Computed properties of Hf2WAu (P4/mmm)

This crystal was built from Ti2MoAu (P4/mmm) by replacing Ti by Hf, then replacing Mo by W.

How was it computed?
r2SCAN: meta-GGA DFT (our DFT code), gave the structure
HSE06: hybrid DFT (our DFT code), relaxed for itself
PBEsol: plane-wave DFT (our DFT code), relaxed for itself
PET-OMat-S: machine-learned potential, relaxed for itself

Computing times, on virtual CPUs of a shared AMD EPYC server
Method | k-points | One run
r2SCAN (our DFT code) | 11×11×6 | 38 s on 1 CPU
r2SCAN (VASP) | 11×11×6 | not given
PBEsol (our DFT code) | 11×11×6 | 29 s on 1 CPU
TPSS (VASP) | 11×11×6 | not given
HSE12s (our DFT code) | 9×9×5 | 32 s on 4 CPUs
HSE06 (our DFT code) | 9×9×5 | 37 s on 4 CPUs
PET-OMat-S | n/a | 2.1 s on 1 CPU
One run is the wall time to compute the 4-atom cell from scratch, at fixed geometry with those k-points, plus any analysis of its bands, orbitals and charges, which differs between methods.

The Fermi velocity is from interpolated bands, which at times puts it 10 to 20% too low. HSE06 tends to make a metal's bands too wide and its moments too large, so a GGA is often nearer to measurement. The density of states is a broadened average over interpolated bands, and can be 20% or more from the value at the Fermi level itself.

Where are the atoms?
The crystal is tetragonal (P4/mmm). Its primitive cell in POSCAR format:
Hf2WAu
1.0
3.3763 0 0
0 3.3763 0
0 0 6.5951
Hf W Au
2 1 1
Direct
0 0 0.2373
0 0 0.7627
0.5 0.5 0
0.5 0.5 0.5

What is known of its stability?
At 0 K, r2SCAN finds no imaginary vibration at the zone centre.

What does the calculation predict?
Property | r2SCAN | HSE06 | PBEsol | PET-OMat-S
Formation energy (eV/atom) | −0.280 | −0.225 | −0.284 | −0.287
Volume per atom (Å³) | 18.80 | 19.00 | 18.39 | 19.08
Bulk modulus (GPa) | n/a | 159 | 171 | 152
Density of states at E_F (states/eV per atom) | 0.73 | 0.65 | 0.76 | n/a
Shear modulus (GPa) | n/a | 54 | 58 | 51
Debye temperature from elasticity (K) | n/a | 230 | 237 | 224
Highest phonon at Γ (cm⁻¹) | 166 | 169 | 165 | 161
Mean Fermi velocity (10⁵ m/s) | 4.4 | 4.7 | 4.4 | n/a

It has no band gap in r2SCAN, and the states at the Fermi level are mainly Hf d and W d. It has none in HSE12s or HSE06 either.